Relaxed structures from a DFT study of As on Zr's site in ZrO2 (P21/c)

They can include metastable forms and reference structures, such as a clean host or a free molecule. Learned potentials proposed many of the starting structures, and made any amorphous part.

A periodic cell (AsO48Zr23, charge +1), relaxed in r2SCAN:
72
Lattice="6.0144 -5.2253 -5.2696 6.0144 5.2253 -5.2696 3.4302 0 10.5104" pbc="T T T"
O 8.585 0.911 -7.11
Zr 10.242 -0.287 -6.774
Zr 7.397 2.384 -6.402
O 9.023 -1.771 -5.997
O 10.923 1.278 -5.476
O 6.236 -1.194 -5.163
O 11.356 -1.306 -5.139
O 6.292 4.35 -4.921
O 8.115 1.725 -4.469
O 7.885 -3.718 -4.403
Zr 9.82 2.828 -4.189
Zr 9.791 -2.444 -4.134
Zr 12.067 0.206 -3.782
Zr 6.91 0.233 -3.742
O 8.601 -0.941 -3.437
O 5.53 -4.04 -2.957
O 10.473 1.325 -2.813
O 5.356 1.368 -2.744
O 5.802 -1.394 -2.529
O 10.968 -1.368 -2.544
O 5.932 3.925 -2.486
O 7.654 -4.43 -1.887
O 12.782 0.892 -1.888
O 2.533 0.895 -1.833
O 7.677 0.859 -1.825
Zr 9.414 -0.224 -1.551
Zr 4.244 -0.218 -1.541
Zr 14.55 -0.119 -1.545
Zr 6.501 -2.823 -1.144
Zr 6.517 2.375 -1.082
O 8.23 -1.768 -0.847
O 3.055 -1.709 -0.783
O 8.224 3.491 -0.791
O 4.901 1.256 -0.108
O 10.067 1.269 -0.145
O 5.407 -1.292 0.103
O 10.557 -1.267 0.091
O 7.263 -3.534 0.736
O 7.253 1.719 0.806
O 12.414 1.698 0.767
Zr 8.975 -2.398 1.074
Zr 8.968 2.844 1.128
Zr 6.054 0.215 1.509
Zr 11.209 0.212 1.495
As 1.021 0.143 1.747
O 7.764 -0.907 1.815
O 7.768 4.345 1.821
O 2.522 -0.874 1.852
O 12.914 -0.939 1.881
O 9.67 -3.901 2.412
O 4.461 1.316 2.508
O 9.666 1.327 2.486
O 10.098 -1.35 2.726
O 4.89 -1.347 2.728
O 10.097 3.887 2.806
O 6.831 0.923 3.397
Zr 8.535 -0.199 3.718
Zr 3.436 -0.231 3.782
Zr 10.718 -2.867 4.107
Zr 5.619 -2.833 4.149
Zr 5.678 2.415 4.152
O 7.262 -1.629 4.462
O 7.441 3.535 4.482
O 9 -3.694 4.856
O 4.099 1.277 5.104
O 9.231 1.376 5.117
O 4.527 -1.275 5.403
O 6.435 1.75 6.05
Zr 8.135 -2.415 6.289
Zr 8.152 2.888 6.37
Zr 5.249 0.227 6.764
O 6.923 -0.906 7.089

A periodic cell (AsO48Zr23, charge -1), relaxed in r2SCAN:
72
Lattice="6.0144 -5.2253 -5.2696 6.0144 5.2253 -5.2696 3.4302 0 10.5104" pbc="T T T"
O 8.476 0.819 -7.062
Zr 10.262 -0.229 -6.824
Zr 7.314 -2.856 -6.39
Zr 7.316 2.408 -6.384
O 9.053 -1.757 -6.056
O 10.901 1.253 -5.337
O 6.187 3.847 -5.298
O 6.263 -1.285 -5.155
O 11.408 -1.276 -5.142
O 8.102 -3.521 -4.442
O 8.072 1.78 -4.426
Zr 9.845 -2.379 -4.175
Zr 9.827 2.797 -4.19
Zr 6.901 0.207 -3.76
Zr 12.066 0.208 -3.74
O 8.651 -0.873 -3.466
O 5.338 1.3 -2.775
O 10.48 1.34 -2.754
O 5.206 -3.796 -2.621
O 5.864 -1.329 -2.533
O 10.964 -1.341 -2.527
O 5.723 3.783 -2.465
O 7.713 -4.319 -1.905
O 12.827 0.888 -1.865
O 2.52 0.856 -1.825
O 7.669 0.872 -1.831
Zr 4.248 -0.235 -1.556
Zr 9.381 -0.228 -1.54
Zr 14.588 -0.22 -1.544
Zr 6.428 -2.834 -1.122
Zr 6.469 2.379 -1.134
O 8.216 3.506 -0.859
O 3.072 -1.767 -0.829
O 8.199 -1.752 -0.845
O 4.908 1.255 -0.133
O 10.054 1.262 -0.136
O 5.396 -1.287 0.094
O 10.517 -1.278 0.104
O 7.254 -3.541 0.746
O 7.239 1.73 0.795
O 12.379 1.722 0.795
Zr 8.958 -2.41 1.069
Zr 8.968 2.831 1.075
Zr 6.056 0.22 1.505
Zr 11.196 0.212 1.522
As 1.233 0.29 1.646
O 7.761 -0.906 1.793
O 12.901 -0.891 1.8
O 2.73 -0.775 1.78
O 7.778 4.325 1.807
O 9.662 -3.905 2.436
O 4.493 1.348 2.497
O 9.602 1.345 2.487
O 4.966 -1.357 2.732
O 10.082 -1.367 2.726
O 10.14 3.875 2.67
O 6.812 0.884 3.413
Zr 3.454 -0.23 3.749
Zr 8.527 -0.241 3.727
Zr 5.641 2.404 4.149
Zr 5.636 -2.853 4.151
O 7.31 -1.701 4.446
O 7.273 3.558 4.449
O 9.102 -3.849 4.979
O 9.194 1.224 5.122
O 4.061 1.26 5.116
O 4.538 -1.273 5.349
O 6.404 1.729 6.045
Zr 8.146 2.873 6.337
Zr 8.148 -2.463 6.35
Zr 5.235 0.208 6.758
O 6.944 -0.906 7.06

A periodic cell (AsO48Zr23, atomic moments summing to 0.9 μB), relaxed in r2SCAN:
72
Lattice="6.0144 -5.2253 -5.2696 6.0144 5.2253 -5.2696 3.4302 0 10.5104" pbc="T T T"
O 8.517 0.862 -7.077
Zr 10.253 -0.248 -6.813
Zr 7.331 2.413 -6.379
O 9.044 -1.776 -6.04
O 10.901 1.266 -5.391
O 6.251 -1.257 -5.163
O 6.256 3.985 -5.187
O 11.385 -1.285 -5.147
O 8.014 -3.584 -4.417
O 8.083 1.761 -4.437
Zr 9.828 -2.4 -4.163
Zr 9.825 2.794 -4.199
Zr 6.901 0.215 -3.753
Zr 12.071 0.203 -3.757
O 8.631 -0.899 -3.462
O 5.34 1.33 -2.762
O 10.48 1.327 -2.777
O 5.35 -3.887 -2.734
O 10.968 -1.356 -2.539
O 5.834 -1.346 -2.535
O 5.808 3.841 -2.487
O 7.687 -4.373 -1.904
O 12.814 0.882 -1.872
O 2.513 0.865 -1.823
O 7.667 0.861 -1.828
Zr 4.239 -0.224 -1.552
Zr 9.392 -0.229 -1.547
Zr 14.578 -0.192 -1.546
Zr 6.444 -2.818 -1.128
Zr 6.483 2.38 -1.12
O 8.212 -1.771 -0.857
O 3.072 -1.755 -0.821
O 8.22 3.497 -0.842
O 4.899 1.256 -0.123
O 10.057 1.262 -0.14
O 5.398 -1.288 0.094
O 10.531 -1.275 0.095
O 7.255 -3.541 0.734
O 7.237 1.73 0.798
O 12.39 1.715 0.783
Zr 8.961 -2.405 1.066
Zr 8.966 2.832 1.089
Zr 6.054 0.219 1.503
Zr 11.198 0.216 1.515
As 1.171 0.249 1.7
O 7.761 -0.905 1.793
O 12.907 -0.904 1.823
O 2.637 -0.811 1.797
O 7.776 4.332 1.802
O 9.655 -3.898 2.433
O 4.472 1.333 2.501
O 9.62 1.34 2.49
O 4.923 -1.359 2.721
O 10.087 -1.357 2.723
O 10.122 3.877 2.708
O 6.806 0.884 3.41
Zr 8.527 -0.223 3.721
Zr 3.458 -0.238 3.766
Zr 5.63 -2.853 4.146
Zr 10.724 -2.857 4.11
Zr 5.652 2.405 4.15
O 7.303 -1.694 4.439
O 7.35 3.524 4.444
O 9.085 -3.828 4.968
O 4.068 1.261 5.113
O 9.2 1.277 5.12
O 4.539 -1.277 5.364
O 6.407 1.739 6.048
Zr 8.139 -2.444 6.325
Zr 8.152 2.88 6.348
Zr 5.236 0.216 6.761
O 6.937 -0.9 7.061

A periodic cell (AsO96Zr47, charge +1), relaxed in r2SCAN:
144
Lattice="-4.2916 10.4506 -5.2504 -4.2916 -10.4506 -5.2504 -6.8758 0 10.5295" pbc="T T T"
As -7.556 0.14 -8.75
O -9.052 1.191 -8.194
O -8.648 -1.288 -7.728
O -6.907 -4.311 -7.072
O -6.943 0.794 -7.111
Zr -10.346 -0.242 -6.756
Zr -8.088 2.41 -6.364
Zr -8.079 -2.832 -6.309
O -6.367 3.468 -6.066
O -6.359 -1.727 -6.018
O -4.739 -8.923 -5.628
O -4.533 -3.939 -5.352
O -9.665 1.291 -5.435
O -4.541 1.277 -5.358
O -4.504 6.585 -5.359
O -9.211 -1.267 -5.113
O -4.008 9.587 -4.9
O -7.34 1.723 -4.459
O -7.341 -3.489 -4.405
O -7.323 6.992 -4.402
Zr -5.605 -7.639 -4.197
Zr -10.775 -2.408 -4.12
Zr -5.611 -2.401 -4.112
Zr -5.629 2.846 -4.128
Zr -5.587 8.12 -4.113
Zr -8.527 -5.019 -3.702
Zr -3.396 -5.008 -3.714
Zr -8.527 0.216 -3.719
Zr -3.39 0.231 -3.712
Zr -8.54 5.465 -3.706
Zr -3.392 5.468 -3.709
O -6.813 -6.11 -3.41
O -11.968 -0.904 -3.4
O -6.802 -0.875 -3.415
O -6.818 4.36 -3.429
O -10.114 -3.889 -2.708
O -4.941 -3.891 -2.71
O -10.107 1.338 -2.75
O -4.983 1.359 -2.731
O -4.96 6.619 -2.712
O -4.511 -6.627 -2.502
O -9.627 -1.349 -2.488
O -4.466 -1.343 -2.481
O -9.646 3.881 -2.478
O -4.491 3.91 -2.499
O -7.783 -4.348 -1.781
O -2.619 -4.349 -1.784
O -12.932 0.884 -1.805
O -7.789 0.876 -1.797
O -2.675 0.89 -1.822
O -7.789 6.108 -1.79
Zr -6.056 -5.445 -1.51
Zr -11.208 -0.214 -1.508
Zr -6.054 -0.217 -1.5
Zr -6.063 5.02 -1.499
Zr -8.965 -2.828 -1.073
Zr -3.775 -2.814 -1.061
Zr -8.978 2.388 -1.082
Zr -3.838 2.418 -1.085
Zr -8.988 7.609 -1.073
O -7.253 -6.936 -0.771
O -12.389 -1.724 -0.767
O -7.235 -1.737 -0.783
O -1.986 -1.72 -0.771
O -7.26 3.497 -0.795
O -2.17 3.589 -0.778
O -7.247 8.721 -0.783
O -10.563 -3.945 -0.08
O -5.361 -3.943 -0.094
O -10.569 1.263 -0.086
O -5.402 1.275 -0.097
O -10.555 6.471 -0.087
O -5.381 6.495 -0.089
O -10.066 -6.487 0.134
O -4.896 -6.492 0.128
O -10.068 -1.271 0.149
O -4.895 -1.263 0.142
O -4.936 3.958 0.138
O -10.113 3.918 0.165
O -8.192 -8.743 0.808
O -13.368 -3.469 0.84
O -8.213 -3.501 0.848
O -8.227 1.733 0.836
O -3.057 1.724 0.809
O -8.222 6.95 0.836
O -13.586 1.497 0.902
Zr -6.482 -7.613 1.112
Zr -11.647 -2.402 1.121
Zr -6.481 -2.399 1.13
Zr -6.495 2.83 1.122
Zr -11.687 2.791 1.161
Zr -9.402 0.216 1.542
Zr -4.248 0.229 1.541
Zr -9.415 5.426 1.533
Zr -9.404 -5.013 1.556
O -7.682 -0.883 1.842
O -7.682 4.346 1.838
O -7.698 -6.145 1.877
O -12.932 -0.867 1.883
O -2.518 -0.896 1.871
O -12.868 4.289 1.885
O -10.97 -3.882 2.538
O -5.841 -3.891 2.542
O -11.004 1.321 2.543
O -5.812 1.336 2.526
O -10.977 6.551 2.534
O -10.522 -6.584 2.763
O -10.555 -1.351 2.763
O -5.347 -1.343 2.775
O -10.518 3.862 2.763
O -5.347 3.878 2.761
O -10.513 9.105 2.843
O -3.436 0.922 3.424
O -8.666 -4.383 3.491
O -8.67 0.865 3.469
O -8.648 6.106 3.456
Zr -6.904 5.005 3.746
Zr -6.948 -5.485 3.782
Zr -12.075 -5.435 3.763
Zr -12.018 -0.237 3.813
Zr -6.926 -0.223 3.757
Zr -12.06 5.026 3.769
Zr -9.895 -8.097 4.15
Zr -9.831 -2.847 4.188
Zr -9.833 2.4 4.178
Zr -4.672 2.392 4.163
Zr -9.783 7.605 4.154
O -8.111 -1.748 4.473
O -8.108 3.493 4.452
O -8.165 -7.01 4.559
O -6.244 1.269 5.131
O -10.931 -6.45 5.396
O -10.903 -1.272 5.416
O -5.79 -1.285 5.413
O -10.942 3.995 5.398
O -9.075 -3.505 6.109
O -9.09 1.754 6.091
Zr -7.363 -2.385 6.412
Zr -7.353 2.838 6.366
Zr -5.095 0.211 6.785
O -8.533 -0.856 7.1
O -8.546 4.36 7.09
O -6.659 1.322 7.71
Zr -7.787 -0.121 9.023

A periodic cell (AsO96Zr47, charge -1), relaxed in r2SCAN:
144
Lattice="-4.2916 10.4506 -5.2504 -4.2916 -10.4506 -5.2504 -6.8758 0 10.5295" pbc="T T T"
As -7.327 0.301 -8.849
O -8.87 -1.445 -7.695
O -6.92 -4.348 -7.065
O -6.879 0.911 -7.13
Zr -10.321 -0.21 -6.793
Zr -8.122 -2.84 -6.357
Zr -8.166 2.408 -6.345
O -6.372 -1.718 -6.086
O -6.385 3.478 -6.071
O -4.629 -9.06 -5.502
O -4.534 -3.951 -5.368
O -4.52 1.258 -5.357
O -4.529 6.452 -5.363
O -9.697 1.258 -5.303
O -9.198 -1.269 -5.108
O -7.341 1.704 -4.467
O -7.354 -3.481 -4.42
O -7.352 6.964 -4.426
Zr -5.632 2.826 -4.153
Zr -5.592 8.099 -4.152
Zr -5.589 -7.671 -4.139
Zr -10.775 -2.385 -4.142
Zr -5.628 -2.392 -4.145
Zr -8.525 -5.016 -3.721
Zr -3.389 -5.004 -3.725
Zr -8.551 0.216 -3.712
Zr -3.374 0.218 -3.701
Zr -3.395 5.44 -3.731
Zr -8.533 5.457 -3.719
O -6.797 -6.104 -3.436
O -11.949 -0.864 -3.421
O -6.813 -0.874 -3.436
O -6.824 4.331 -3.435
O -4.967 6.527 -2.75
O -10.11 -3.881 -2.728
O -4.966 -3.872 -2.739
O -10.122 1.346 -2.704
O -4.974 1.342 -2.74
O -5.091 -8.994 -2.598
O -4.45 -6.528 -2.506
O -9.636 -1.343 -2.486
O -4.49 -1.343 -2.51
O -9.638 3.877 -2.493
O -4.48 3.871 -2.514
O -7.79 -4.357 -1.796
O -2.628 -4.345 -1.808
O -12.948 0.865 -1.782
O -7.787 0.874 -1.797
O -2.648 0.87 -1.807
O -7.787 6.091 -1.796
Zr -6.056 -5.448 -1.528
Zr -11.218 -0.217 -1.496
Zr -6.051 -0.219 -1.517
Zr -6.048 5.006 -1.526
Zr -8.971 -2.832 -1.091
Zr -3.815 -2.826 -1.087
Zr -8.97 2.393 -1.085
Zr -3.811 2.393 -1.095
Zr -8.96 7.624 -1.089
O -7.238 -6.964 -0.799
O -12.382 -1.758 -0.799
O -7.245 -1.745 -0.81
O -2.161 -1.689 -0.804
O -7.239 3.48 -0.809
O -2.117 3.521 -0.812
O -7.249 8.716 -0.794
O -10.555 -3.951 -0.092
O -5.402 -3.963 -0.104
O -10.544 1.269 -0.084
O -5.401 1.271 -0.111
O -10.542 6.491 -0.095
O -5.393 6.492 -0.109
O -10.064 -6.486 0.13
O -4.912 -6.5 0.123
O -10.06 -1.272 0.14
O -4.931 -1.268 0.124
O -10.054 3.959 0.14
O -4.917 3.961 0.118
O -8.223 -8.699 0.837
O -8.225 -3.488 0.835
O -8.22 1.742 0.839
O -3.08 1.754 0.83
O -8.219 6.972 0.839
O -13.385 -3.449 0.868
O -13.354 1.714 0.866
Zr -6.489 -7.626 1.122
Zr -11.635 -2.415 1.108
Zr -6.486 -2.401 1.113
Zr -11.611 2.849 1.134
Zr -6.481 2.833 1.11
Zr -9.401 -5.014 1.546
Zr -9.401 0.219 1.544
Zr -4.247 0.219 1.53
Zr -9.395 5.456 1.554
O -7.673 -6.102 1.836
O -7.673 -0.873 1.818
O -2.534 -0.862 1.81
O -12.711 -0.76 1.811
O -12.814 4.354 1.831
O -7.665 4.356 1.818
O -10.969 -3.884 2.53
O -5.826 -3.887 2.525
O -5.838 1.345 2.515
O -10.959 1.357 2.549
O -10.98 6.575 2.535
O -5.35 -1.353 2.746
O -5.338 3.879 2.748
O -10.47 9.11 2.719
O -10.499 -6.578 2.763
O -10.485 -1.354 2.777
O -10.486 3.887 2.767
O -8.65 -4.365 3.469
O -3.531 0.849 3.465
O -8.651 0.859 3.47
O -8.651 6.08 3.473
Zr -6.909 -0.22 3.738
Zr -6.917 5.012 3.733
Zr -12.08 -5.451 3.762
Zr -6.919 -5.456 3.755
Zr -11.999 -0.23 3.797
Zr -12.079 4.998 3.761
Zr -9.869 -8.074 4.167
Zr -9.823 -2.846 4.18
Zr -9.821 2.398 4.178
Zr -4.672 2.389 4.153
Zr -9.862 7.642 4.172
O -8.096 -1.745 4.45
O -8.088 3.474 4.444
O -8.103 -6.975 4.48
O -6.25 1.271 5.139
O -10.995 9.07 5.254
O -10.915 -6.48 5.395
O -10.908 -1.275 5.404
O -5.771 -1.267 5.366
O -10.922 3.933 5.392
O -9.074 -3.483 6.093
O -9.074 1.743 6.096
Zr -7.341 -2.387 6.374
Zr -7.34 2.831 6.371
Zr -5.104 0.213 6.78
O -8.526 -0.874 7.092
O -8.524 4.36 7.073
O -6.665 1.336 7.742
Zr -7.753 -0.216 9.032

A periodic cell (AsO96Zr47, atomic moments summing to 0.9 μB), relaxed in r2SCAN:
144
Lattice="-4.2916 10.4506 -5.2504 -4.2916 -10.4506 -5.2504 -6.8758 0 10.5295" pbc="T T T"
As -7.388 0.26 -8.786
O -9.226 1.364 -7.965
O -8.771 -1.378 -7.722
O -6.917 -4.34 -7.065
O -6.907 0.852 -7.123
Zr -10.321 -0.219 -6.786
Zr -8.105 -2.833 -6.343
Zr -8.147 2.425 -6.347
O -6.361 -1.724 -6.066
O -6.375 3.464 -6.08
O -4.646 -9.047 -5.514
O -4.533 -3.95 -5.364
O -9.689 1.274 -5.355
O -4.527 1.261 -5.357
O -4.522 6.5 -5.362
O -9.196 -1.262 -5.118
O -7.337 1.708 -4.472
O -7.35 -3.479 -4.416
O -7.34 6.977 -4.419
Zr -5.594 -7.656 -4.161
Zr -10.773 -2.389 -4.14
Zr -5.622 -2.396 -4.133
Zr -5.629 2.833 -4.146
Zr -5.579 8.109 -4.14
Zr -8.526 -5.014 -3.717
Zr -3.393 -5.006 -3.724
Zr -8.54 0.218 -3.717
Zr -3.373 0.222 -3.7
Zr -3.394 5.449 -3.725
Zr -8.533 5.464 -3.714
O -6.8 -6.102 -3.434
O -11.954 -0.869 -3.423
O -6.806 -0.872 -3.43
O -6.819 4.342 -3.437
O -10.112 -3.879 -2.724
O -4.957 -3.876 -2.73
O -10.115 1.345 -2.723
O -4.973 1.35 -2.737
O -4.962 6.567 -2.736
O -4.477 -6.554 -2.505
O -9.63 -1.341 -2.492
O -4.479 -1.342 -2.5
O -9.641 3.88 -2.487
O -4.481 3.887 -2.51
O -7.789 -4.351 -1.793
O -2.629 -4.354 -1.801
O -12.947 0.869 -1.788
O -7.784 0.879 -1.801
O -2.653 0.871 -1.805
O -7.786 6.097 -1.796
Zr -6.059 -5.439 -1.523
Zr -11.214 -0.214 -1.505
Zr -6.049 -0.217 -1.512
Zr -6.05 5.013 -1.519
Zr -8.968 -2.827 -1.088
Zr -3.799 -2.823 -1.079
Zr -8.97 2.394 -1.086
Zr -3.818 2.402 -1.093
Zr -8.968 7.62 -1.087
O -7.24 -6.954 -0.794
O -12.38 -1.748 -0.793
O -7.24 -1.74 -0.802
O -2.082 -1.721 -0.806
O -7.245 3.489 -0.804
O -2.122 3.529 -0.81
O -7.238 8.716 -0.803
O -5.388 -3.955 -0.1
O -10.557 -3.945 -0.089
O -10.554 1.27 -0.087
O -5.399 1.274 -0.106
O -10.545 6.484 -0.094
O -5.387 6.496 -0.104
O -10.065 -6.483 0.128
O -4.905 -6.495 0.124
O -10.063 -1.269 0.14
O -4.913 -1.266 0.128
O -4.92 3.961 0.122
O -10.077 3.947 0.15
O -8.216 -8.708 0.827
O -8.22 -3.491 0.838
O -8.222 1.741 0.837
O -3.071 1.749 0.825
O -8.218 6.971 0.836
O -13.378 -3.456 0.862
O -13.446 1.639 0.892
Zr -6.488 -7.621 1.118
Zr -11.635 -2.423 1.102
Zr -6.482 -2.398 1.118
Zr -11.633 2.831 1.143
Zr -6.484 2.835 1.113
Zr -9.399 -5.014 1.546
Zr -9.4 0.22 1.539
Zr -4.244 0.224 1.532
Zr -9.401 5.456 1.549
O -7.677 -0.876 1.824
O -2.515 -0.864 1.821
O -12.814 -0.805 1.834
O -12.835 4.329 1.847
O -7.673 4.358 1.824
O -7.681 -6.116 1.85
O -10.967 -3.886 2.531
O -5.831 -3.886 2.531
O -10.982 1.341 2.545
O -5.826 1.343 2.519
O -10.984 6.57 2.537
O -5.342 3.881 2.749
O -10.484 9.108 2.749
O -10.506 -6.581 2.759
O -10.524 -1.355 2.763
O -5.346 -1.347 2.753
O -10.498 3.879 2.762
O -3.488 0.881 3.446
O -8.656 -4.376 3.478
O -8.662 0.859 3.468
O -8.655 6.098 3.471
Zr -6.915 -0.22 3.742
Zr -6.917 5.015 3.734
Zr -6.929 -5.469 3.765
Zr -12.078 -5.446 3.759
Zr -11.991 -0.239 3.812
Zr -12.072 5.01 3.762
Zr -9.887 -8.081 4.155
Zr -9.824 -2.85 4.181
Zr -9.826 2.4 4.177
Zr -4.672 2.394 4.154
Zr -9.845 7.647 4.176
O -8.096 3.481 4.442
O -8.127 -6.999 4.51
O -8.102 -1.748 4.452
O -6.249 1.272 5.135
O -10.92 -6.478 5.394
O -10.9 -1.276 5.408
O -5.776 -1.27 5.376
O -10.931 3.956 5.391
O -10.922 9.207 5.359
O -9.074 -3.493 6.095
O -9.082 1.751 6.094
Zr -7.347 -2.388 6.381
Zr -7.346 2.836 6.365
Zr -5.103 0.215 6.78
O -8.526 -0.869 7.089
O -8.529 4.365 7.073
O -6.67 1.336 7.736
Zr -7.758 -0.189 9.027

A periodic cell (AsO48Zr23, charge +1), relaxed in HSE06:
72
Lattice="6.0144 -5.2253 -5.2696 6.0144 5.2253 -5.2696 3.4302 0 10.5104" pbc="T T T"
O 8.602 0.911 -7.131
Zr 10.245 -0.298 -6.769
Zr 7.416 2.363 -6.414
O 9.019 -1.769 -5.975
O 10.935 1.273 -5.484
O 6.219 -1.182 -5.158
O 11.348 -1.307 -5.125
O 6.271 4.379 -4.881
O 8.134 1.704 -4.492
O 7.881 -3.74 -4.411
Zr 9.812 2.83 -4.19
Zr 9.796 -2.439 -4.132
Zr 12.073 0.211 -3.776
Zr 6.92 0.235 -3.742
O 8.597 -0.956 -3.422
O 5.548 -4.045 -2.979
O 10.484 1.323 -2.823
O 5.371 1.363 -2.756
O 5.787 -1.4 -2.52
O 10.959 -1.366 -2.529
O 5.916 3.928 -2.464
O 7.654 -4.425 -1.904
O 12.795 0.914 -1.905
O 2.543 0.908 -1.85
O 7.692 0.875 -1.847
Zr 9.41 -0.226 -1.553
Zr 4.236 -0.224 -1.543
Zr 14.548 -0.118 -1.545
Zr 6.5 -2.825 -1.135
Zr 6.524 2.372 -1.085
O 8.214 -1.751 -0.825
O 3.048 -1.703 -0.768
O 8.217 3.506 -0.773
O 10.082 1.267 -0.156
O 4.914 1.255 -0.117
O 5.391 -1.294 0.115
O 10.543 -1.27 0.102
O 7.272 -3.545 0.724
O 12.424 1.686 0.749
O 7.263 1.703 0.785
Zr 8.967 -2.394 1.074
Zr 8.961 2.849 1.126
Zr 6.056 0.219 1.508
Zr 11.219 0.21 1.491
As 1.02 0.15 1.749
O 7.75 -0.921 1.833
O 7.76 4.333 1.839
O 12.907 -0.961 1.905
O 2.491 -0.884 1.868
O 9.682 -3.902 2.403
O 4.472 1.313 2.497
O 9.683 1.321 2.47
O 4.869 -1.35 2.736
O 10.085 -1.35 2.733
O 10.086 3.878 2.823
O 6.84 0.942 3.378
Zr 8.529 -0.199 3.712
Zr 3.428 -0.232 3.779
Zr 10.724 -2.867 4.103
Zr 5.62 -2.837 4.153
Zr 5.681 2.411 4.159
O 7.252 -1.616 4.474
O 7.431 3.558 4.507
O 9.002 -3.671 4.826
O 4.109 1.276 5.095
O 9.245 1.389 5.105
O 4.513 -1.272 5.413
O 6.446 1.737 6.032
Zr 8.135 -2.41 6.275
Zr 8.152 2.896 6.372
Zr 5.258 0.231 6.766
O 6.911 -0.919 7.105

A periodic cell (AsO48Zr23, charge -1), relaxed in HSE06:
72
Lattice="6.0144 -5.2253 -5.2696 6.0144 5.2253 -5.2696 3.4302 0 10.5104" pbc="T T T"
O 8.481 0.834 -7.084
Zr 10.254 -0.226 -6.832
Zr 7.313 -2.854 -6.389
Zr 7.312 2.406 -6.382
O 9.044 -1.745 -6.036
O 10.913 1.258 -5.336
O 6.154 3.81 -5.323
O 6.25 -1.295 -5.141
O 11.4 -1.271 -5.134
O 8.129 -3.539 -4.451
O 8.084 1.764 -4.443
Zr 9.855 -2.366 -4.177
Zr 9.828 2.791 -4.199
Zr 6.904 0.204 -3.756
Zr 12.074 0.213 -3.736
O 8.643 -0.891 -3.448
O 5.35 1.293 -2.784
O 10.494 1.339 -2.761
O 5.201 -3.775 -2.604
O 5.853 -1.321 -2.523
O 10.954 -1.336 -2.52
O 5.683 3.759 -2.446
O 7.73 -4.302 -1.931
O 12.836 0.904 -1.884
O 2.526 0.872 -1.837
O 7.681 0.888 -1.848
Zr 4.241 -0.235 -1.559
Zr 9.376 -0.228 -1.542
Zr 14.583 -0.226 -1.547
Zr 6.424 -2.827 -1.117
Zr 6.47 2.377 -1.135
O 3.062 -1.755 -0.813
O 8.187 -1.735 -0.828
O 8.208 3.526 -0.846
O 4.923 1.257 -0.141
O 10.065 1.265 -0.145
O 5.384 -1.289 0.1
O 10.5 -1.279 0.113
O 7.265 -3.556 0.725
O 7.25 1.718 0.779
O 12.39 1.702 0.775
Zr 8.95 -2.406 1.066
Zr 8.963 2.834 1.072
Zr 6.064 0.225 1.508
Zr 11.196 0.214 1.523
As 1.286 0.304 1.655
O 7.75 -0.921 1.81
O 12.89 -0.898 1.81
O 2.738 -0.776 1.796
O 7.769 4.31 1.822
O 9.673 -3.901 2.427
O 4.509 1.348 2.489
O 9.61 1.346 2.477
O 4.957 -1.358 2.742
O 10.068 -1.366 2.736
O 10.127 3.878 2.673
O 6.823 0.897 3.398
Zr 8.521 -0.246 3.729
Zr 3.467 -0.235 3.756
Zr 5.643 -2.858 4.153
Zr 5.645 2.403 4.152
O 7.303 -1.693 4.46
O 7.252 3.574 4.463
O 9.107 -3.841 4.96
O 9.209 1.21 5.115
O 4.072 1.26 5.108
O 4.529 -1.275 5.356
O 6.407 1.713 6.027
Zr 8.135 2.871 6.334
Zr 8.142 -2.466 6.352
Zr 5.238 0.21 6.766
O 6.931 -0.919 7.08

A periodic cell (AsO48Zr23, net moment 1 μB), relaxed in HSE06:
72
Lattice="6.0144 -5.2253 -5.2696 6.0144 5.2253 -5.2696 3.4302 0 10.5104" pbc="T T T"
O 8.518 0.868 -7.089
Zr 10.25 -0.249 -6.818
Zr 7.331 2.413 -6.378
O 9.036 -1.771 -6.021
O 10.909 1.267 -5.389
O 6.24 -1.259 -5.153
O 6.237 3.967 -5.193
O 11.38 -1.281 -5.136
O 8.026 -3.597 -4.426
O 8.09 1.755 -4.445
Zr 9.844 -2.386 -4.164
Zr 9.828 2.783 -4.208
Zr 6.904 0.212 -3.751
Zr 12.078 0.206 -3.751
O 8.628 -0.91 -3.447
O 5.353 1.32 -2.772
O 10.493 1.327 -2.78
O 5.347 -3.872 -2.724
O 10.96 -1.352 -2.528
O 5.826 -1.341 -2.527
O 5.77 3.819 -2.467
O 7.696 -4.362 -1.926
O 12.826 0.896 -1.886
O 2.517 0.875 -1.831
O 7.677 0.871 -1.84
Zr 4.235 -0.224 -1.556
Zr 9.387 -0.229 -1.548
Zr 14.579 -0.196 -1.545
Zr 6.433 -2.811 -1.122
Zr 6.484 2.379 -1.122
O 8.201 -1.762 -0.845
O 3.067 -1.75 -0.807
O 8.215 3.511 -0.833
O 4.91 1.258 -0.131
O 10.068 1.264 -0.147
O 5.388 -1.288 0.1
O 10.515 -1.275 0.104
O 7.263 -3.552 0.716
O 7.245 1.724 0.785
O 12.399 1.703 0.77
Zr 8.954 -2.404 1.063
Zr 8.964 2.834 1.087
Zr 6.059 0.224 1.503
Zr 11.2 0.217 1.518
As 1.222 0.273 1.704
O 7.75 -0.915 1.806
O 12.897 -0.91 1.834
O 2.631 -0.81 1.805
O 7.771 4.322 1.818
O 9.666 -3.896 2.425
O 4.481 1.331 2.493
O 9.627 1.339 2.481
O 4.907 -1.361 2.726
O 10.072 -1.357 2.729
O 10.112 3.876 2.713
O 6.812 0.893 3.396
Zr 8.522 -0.225 3.721
Zr 3.47 -0.241 3.775
Zr 10.721 -2.851 4.103
Zr 5.638 -2.857 4.152
Zr 5.657 2.405 4.157
O 7.295 -1.684 4.451
O 7.334 3.54 4.462
O 9.094 -3.82 4.954
O 4.078 1.26 5.106
O 9.211 1.274 5.113
O 4.531 -1.277 5.37
O 6.411 1.729 6.036
Zr 8.137 -2.446 6.326
Zr 8.15 2.881 6.35
Zr 5.24 0.218 6.765
O 6.927 -0.909 7.078
